Relaxed structures: Cu2SnS3

Films of Cu2SnS3 with (010) faces were cut to different thicknesses. Each has the bulk's composition, and bare surfaces. The in-plane lattice was held at the bulk's, and all atoms relaxed.

Cu2SnS3 (Cc), relaxed in PBEsol (Quantum ESPRESSO):
{"group": "Cc", "cell": {"a": 6.589, "b": 11.408, "c": 6.612, "beta": 109.69}, "sites": [["Cu", "4a", 0.0121, 0.2516, 0.5131], ["Cu", "4a", 0.0216, 0.4186, 0.0127], ["S", "4a", 0.1112, 0.4153, 0.3758], ["S", "4a", 0.1477, 0.2631, 0.876], ["S", "4a", 0.1537, 0.0925, 0.3984], ["Sn", "4a", 0.0009, 0.093, 0.995]]}

The (010) surface of Cu2SnS3 (Cc), 5.7 Å film, relaxed in PBEsol (Quantum ESPRESSO):
12
Lattice="6.613 0.0002 0 -2.2207 6.2052 0 0 0 16.8513" pbc="T T F"
S 0.039 2.361 6.344
S 2.092 5.267 6.351
Cu 1.982 3.166 7.045
Sn 6.301 0.133 7.126
S 3.505 2.083 8.318
Cu -0.878 2.831 8.42
Cu 1.318 5.934 8.431
S -0.912 5.186 8.533
Sn 1.884 3.236 9.725
Cu 6.399 0.063 9.806
S -0.105 2.164 10.5
S 2.235 5.463 10.507

The (010) surface of Cu2SnS3 (Cc), 11.4 Å film, relaxed in PBEsol (Quantum ESPRESSO):
24
Lattice="6.613 0.0002 0 -2.2207 6.2052 0 0 0 22.5609" pbc="T T F"
S 2.04 5.269 6.349
S 0.007 2.353 6.382
Cu 1.903 3.208 7.082
Sn 6.226 0.138 7.168
S 3.416 2.137 8.307
Cu 5.541 2.957 8.287
Cu 1.212 6.042 8.321
S -0.959 5.241 8.529
S -0.016 2.137 10.208
Sn 2.311 3.083 10.239
S 2.174 5.496 10.337
Cu 4.395 6.031 10.26
S -1.133 5.496 12.223
Sn -0.995 3.083 12.322
Cu 1.088 6.031 12.3
S 3.29 2.137 12.353
S 2.347 5.241 14.032
Cu -2.094 6.042 14.24
S 0.109 2.137 14.254
Cu 2.235 2.956 14.274
Sn 2.92 0.138 15.393
Cu 5.21 3.209 15.479
S 3.314 2.353 16.179
S -1.267 5.269 16.212
